Relaxed structures: In4Al2NP5

In In4Al2NP5, one P atom in 10 (site 4 of 5) was replaced by Si, Ge or Sn. All runs used one cell of 24 atoms, in which the atoms and the lattice relaxed.

In4Al2NP5 (Pm), relaxed in r2SCAN+D3(BJ)-ATM:
{"group": "Pm", "cell": {"a": 6.841, "b": 3.953, "c": 9.687, "beta": 90.31}, "sites": [["Al", "1a", 0.3378, 0, 0.6754], ["Al", "1b", 0.8292, 0.5, 0.6596], ["In", "1a", 0.6657, 0, 0.3056], ["In", "1a", 0.9693, 0, 0.0017], ["In", "1b", 0.1657, 0.5, 0.3436], ["In", "1b", 0.529, 0.5, 0.0123], ["N", "1a", 0.6665, 0, 0.0802], ["P", "1a", 0.3444, 0, 0.433], ["P", "1a", 0.9958, 0, 0.7364], ["P", "1b", 0.1682, 0.5, 0.0852], ["P", "1b", 0.5064, 0.5, 0.7497], ["P", "1b", 0.822, 0.5, 0.4173]]}

Si substituting for P (site 4 of 5) in In4Al2NP5 (Pm), 1 in 10, spin-polarized, relaxed in r2SCAN:
24
Lattice="0 -7.9047 0 -6.8452 -3.9524 0.0115 0.0161 3.9524 -9.8376" pbc="T T T"
In -0.193 -3.952 -9.822
In -3.2 -1.974 -9.703
In -3.2 1.974 -9.703
N -2.253 0 -9.059
P -5.687 -5.91 -9.009
N -2.262 -3.952 -9.024
P -5.687 -1.994 -9.009
In -2.303 0 -6.894
In -2.272 -3.952 -6.828
In -5.705 -5.929 -6.503
In -5.705 -1.976 -6.503
P -1.216 -5.947 -5.722
P -1.216 -1.958 -5.722
P -4.485 -3.952 -5.566
Si -4.465 -7.905 -5.515
Al -1.162 -5.934 -3.347
Al -1.162 -1.971 -3.347
Al -4.526 -3.952 -3.183
Al -4.519 -7.905 -3.103
P -0.035 -3.952 -2.595
P -0.023 0 -2.581
P -3.363 -5.917 -2.422
P -3.363 -1.988 -2.422
In -0.224 -3.952 -0.029

Si substituting for P (site 4 of 5) in In4Al2NP5 (Pm), 1 in 10, spin-polarized, relaxed in PBEsol:
24
Lattice="0 -7.8693 0 -6.823 -3.9347 0.0098 0.0136 3.9347 -9.805" pbc="T T T"
In -0.194 -3.935 -9.789
In -3.192 -1.965 -9.669
In -3.192 1.965 -9.669
P -5.67 -5.883 -8.979
N -2.258 -3.935 -8.998
P -5.67 -1.987 -8.979
N -2.25 0 -9.036
In -2.297 0 -6.881
In -2.266 -3.935 -6.81
In -5.691 -5.907 -6.481
In -5.691 -1.962 -6.481
P -1.22 -5.923 -5.709
P -1.22 -1.947 -5.709
P -4.47 -3.935 -5.552
Si -4.44 -7.869 -5.494
Al -1.16 -5.909 -3.338
Al -1.16 -1.96 -3.338
Al -4.512 -3.935 -3.172
Al -4.503 -7.869 -3.085
P -0.034 -3.935 -2.588
P -0.023 0 -2.568
P -3.351 -5.889 -2.408
P -3.351 -1.98 -2.408
In -0.224 -3.935 -0.033

Si substituting for P (site 4 of 5) in In4Al2NP5 (Pm), 1 in 10, spin-polarized, relaxed in r2SCAN+D3(BJ)-ATM:
24
Lattice="0 -7.8746 0 -6.8218 -3.9373 0.0116 0.0163 3.9373 -9.8071" pbc="T T T"
In -0.191 -3.937 -9.795
In -3.188 -1.966 -9.672
In -3.188 1.966 -9.672
P -5.666 -5.888 -8.981
N -2.255 -3.937 -8.998
P -5.666 -1.987 -8.981
N -2.246 0 -9.033
In -2.297 0 -6.874
In -2.265 -3.937 -6.808
In -5.686 -5.908 -6.483
In -5.686 -1.967 -6.483
P -1.214 -5.925 -5.704
P -1.214 -1.95 -5.704
Si -4.447 -7.875 -5.494
P -4.469 -3.937 -5.546
Al -1.158 -5.912 -3.337
Al -1.158 -1.963 -3.337
Al -4.51 -3.937 -3.171
Al -4.502 -7.875 -3.09
P -0.034 -3.937 -2.589
P -0.022 0 -2.574
P -3.351 -5.894 -2.413
P -3.351 -1.981 -2.413
In -0.223 -3.937 -0.033

Ge substituting for P (site 4 of 5) in In4Al2NP5 (Pm), 1 in 10, spin-polarized, relaxed in r2SCAN:
24
Lattice="0 -7.9118 0 -6.8494 -3.9559 0.0128 0.0179 3.9559 -9.8521" pbc="T T T"
In -0.192 -3.956 -9.835
In -3.198 -1.974 -9.715
In -3.198 1.974 -9.715
N -2.249 0 -9.076
P -5.69 -5.914 -9.027
N -2.262 -3.956 -9.036
P -5.69 -1.998 -9.027
In -2.282 0 -6.913
In -2.272 -3.956 -6.839
In -5.716 -5.917 -6.522
In -5.716 -1.995 -6.522
P -1.218 -5.95 -5.73
P -1.218 -1.962 -5.73
P -4.484 -3.956 -5.572
Ge -4.461 -7.912 -5.507
Al -1.163 -5.942 -3.353
Al -1.163 -1.97 -3.353
Al -4.531 -3.956 -3.187
Al -4.524 -7.912 -3.08
P -0.039 -3.956 -2.601
P -0.024 0 -2.584
P -3.364 -5.92 -2.421
P -3.364 -1.992 -2.421
In -0.224 -3.956 -0.038

Ge substituting for P (site 4 of 5) in In4Al2NP5 (Pm), 1 in 10, spin-polarized, relaxed in PBEsol:
24
Lattice="0 -7.8724 0 -6.8271 -3.9362 0.0094 0.013 3.9362 -9.8271" pbc="T T T"
In -0.195 -3.936 -9.809
In -3.188 -1.965 -9.687
In -3.188 1.965 -9.687
N -2.245 0 -9.06
P -5.672 -5.883 -9.009
N -2.258 -3.936 -9.017
P -5.672 -1.989 -9.009
In -2.276 0 -6.909
In -2.27 -3.936 -6.831
In -5.708 -5.891 -6.513
In -5.708 -1.981 -6.513
P -1.225 -5.922 -5.718
P -1.225 -1.951 -5.718
P -4.472 -3.936 -5.564
Ge -4.437 -7.872 -5.487
Al -1.164 -5.915 -3.345
Al -1.164 -1.958 -3.345
Al -4.519 -3.936 -3.18
Al -4.509 -7.872 -3.059
P -0.041 -3.936 -2.596
P -0.025 0 -2.572
P -3.354 -5.888 -2.407
P -3.354 -1.985 -2.407
In -0.223 -3.936 -0.043

Ge substituting for P (site 4 of 5) in In4Al2NP5 (Pm), 1 in 10, spin-polarized, relaxed in r2SCAN+D3(BJ)-ATM:
24
Lattice="0 -7.8806 0 -6.8262 -3.9403 0.0128 0.018 3.9403 -9.8213" pbc="T T T"
In -0.191 -3.94 -9.808
In -3.187 -1.967 -9.684
In -3.187 1.967 -9.684
P -5.67 -5.891 -8.999
N -2.255 -3.94 -9.009
P -5.67 -1.99 -8.999
N -2.243 0 -9.05
In -2.276 0 -6.893
In -2.266 -3.94 -6.819
In -5.697 -5.896 -6.501
In -5.697 -1.985 -6.501
P -1.215 -5.927 -5.712
P -1.215 -1.954 -5.712
P -4.468 -3.94 -5.552
Ge -4.442 -7.881 -5.486
Al -1.16 -5.919 -3.343
Al -1.16 -1.962 -3.343
Al -4.515 -3.94 -3.175
Al -4.508 -7.881 -3.067
P -0.038 -3.94 -2.595
P -0.023 0 -2.577
P -3.352 -5.896 -2.411
P -3.352 -1.984 -2.411
In -0.223 -3.94 -0.041

Sn substituting for P (site 4 of 5) in In4Al2NP5 (Pm), 1 in 10, spin-polarized, relaxed in r2SCAN:
24
Lattice="0 -7.9244 0 -6.8967 -3.9622 0.0054 0.0068 3.9622 -9.9416" pbc="T T T"
In -0.207 -3.962 -9.914
In -3.209 -1.971 -9.784
In -3.209 1.971 -9.784
P -5.737 -5.909 -9.159
P -5.737 -2.015 -9.159
N -2.243 0 -9.179
N -2.279 -3.962 -9.106
In -2.23 0 -7.032
In -2.296 -3.962 -6.903
In -5.828 -5.844 -6.66
In -5.828 -2.08 -6.66
P -1.247 -5.961 -5.772
P -1.247 -1.964 -5.772
P -4.522 -3.962 -5.625
Sn -4.499 -7.924 -5.537
Al -1.176 -5.962 -3.381
Al -1.176 -1.962 -3.381
Al -4.575 -3.962 -3.215
Al -4.557 -7.924 -2.966
P -0.054 -3.962 -2.632
P -0.027 0 -2.595
P -3.38 -5.913 -2.414
P -3.38 -2.011 -2.414
In -0.228 -3.962 -0.084

Sn substituting for P (site 4 of 5) in In4Al2NP5 (Pm), 1 in 10, spin-polarized, relaxed in PBEsol:
24
Lattice="0 -7.8875 0 -6.8692 -3.9437 0.004 0.0049 3.9437 -9.9114" pbc="T T T"
In -0.205 -3.944 -9.881
In -3.195 -1.963 -9.752
In -3.195 1.963 -9.752
N -2.236 0 -9.159
P -5.713 -5.88 -9.133
N -2.272 -3.944 -9.082
P -5.713 -2.008 -9.133
In -2.221 0 -7.023
In -2.29 -3.944 -6.888
In -5.809 -5.82 -6.642
In -5.809 -2.068 -6.642
P -1.252 -5.935 -5.758
P -1.252 -1.952 -5.758
P -4.502 -3.944 -5.611
Sn -4.47 -7.887 -5.51
Al -1.174 -5.939 -3.373
Al -1.174 -1.949 -3.373
Al -4.559 -3.944 -3.207
Al -4.54 -7.887 -2.939
P -0.057 -3.944 -2.631
P -0.027 0 -2.579
P -3.366 -5.882 -2.399
P -3.366 -2.005 -2.399
In -0.227 -3.944 -0.092

Sn substituting for P (site 4 of 5) in In4Al2NP5 (Pm), 1 in 10, spin-polarized, relaxed in r2SCAN+D3(BJ)-ATM:
24
Lattice="0 -7.8977 0 -6.8691 -3.9489 0.0066 0.0087 3.9489 -9.911" pbc="T T T"
In -0.204 -3.949 -9.887
In -3.194 -1.965 -9.753
In -3.194 1.965 -9.753
N -2.234 0 -9.153
P -5.712 -5.89 -9.13
N -2.269 -3.949 -9.079
P -5.712 -2.008 -9.13
In -2.22 0 -7.012
In -2.288 -3.949 -6.882
In -5.802 -5.825 -6.638
In -5.802 -2.072 -6.638
P -1.243 -5.941 -5.753
P -1.243 -1.957 -5.753
P -4.502 -3.949 -5.603
Sn -4.477 -7.898 -5.514
Al -1.171 -5.943 -3.371
Al -1.171 -1.955 -3.371
Al -4.556 -3.949 -3.203
Al -4.537 -7.898 -2.951
P -0.053 -3.949 -2.628
P -0.026 0 -2.587
P -3.366 -5.892 -2.404
P -3.366 -2.006 -2.404
In -0.227 -3.949 -0.088
